Tetragonal TaCoNiAl from first principles

TaCoNiAl was built from TiCoNiAl (P4mm; itself made from NiAl by substitution) by replacing Ti by Ta.

How was it computed?
Structure relaxed by PBE in the program VASP. Relaxed separately: the machine-learned potential PET-OMat-S.

Computing times, on virtual CPUs of a shared server
Method | k-points | One run
PBE (VASP) | 12×12×6 | not given
r2SCAN (Quantum ESPRESSO) | 12×12×6 | 13 min on 2 CPUs
PET-OMat-S | n/a | under 1 s on 1 CPU
One run is the wall time to compute the 4-atom cell from scratch, at fixed geometry with those k-points, plus any analysis of its bands, orbitals and charges, which differs between methods.

The cell's proportions changed by 24% as it relaxed. The density of states is a broadened average over interpolated bands, and can be 20% or more from the value at the Fermi level itself. The properties listed below are for a state with no moment on Co or Ni. The Fermi velocity is from interpolated bands, which at times puts it 10 to 20% too low.

What does the calculation predict?
Property | Method and value
Formation energy (eV/atom) | PBE gives −0.420, PET-OMat-S gives −0.417
Volume per atom (Å³) | PBE gives 13.04, PET-OMat-S gives 13.00
Bulk modulus (GPa) | PET-OMat-S gives 187
Density of states at E_F (states/eV per atom) | PBE gives 0.67
Highest phonon at Γ (cm⁻¹) | PBE gives 325, PET-OMat-S gives 327
Mean Fermi velocity (10⁵ m/s) | PBE gives 3.6

It has no band gap in PBE, and the states at the Fermi level are mainly Co d, Ni d and Ta d. The force field EAM has no result, as it relaxes the crystal to another structure.

What is known of its stability?
At 0 K, PBE finds no imaginary vibration at the zone centre.

Where are the atoms?
data_TaCoNiAl
_symmetry_space_group_name_H-M 'P4mm'
_symmetry_Int_Tables_number 99
_cell_length_a 2.796
_cell_length_b 2.796
_cell_length_c 6.672
_cell_angle_alpha 90
_cell_angle_beta 90
_cell_angle_gamma 90
loop_
_atom_site_label
_atom_site_fract_x
_atom_site_fract_y
_atom_site_fract_z
Al1 0.5 0.5 0.7557
Ta1 0.5 0.5 0.2426
Co1 0 0 0.9741
Ni1 0 0 0.5276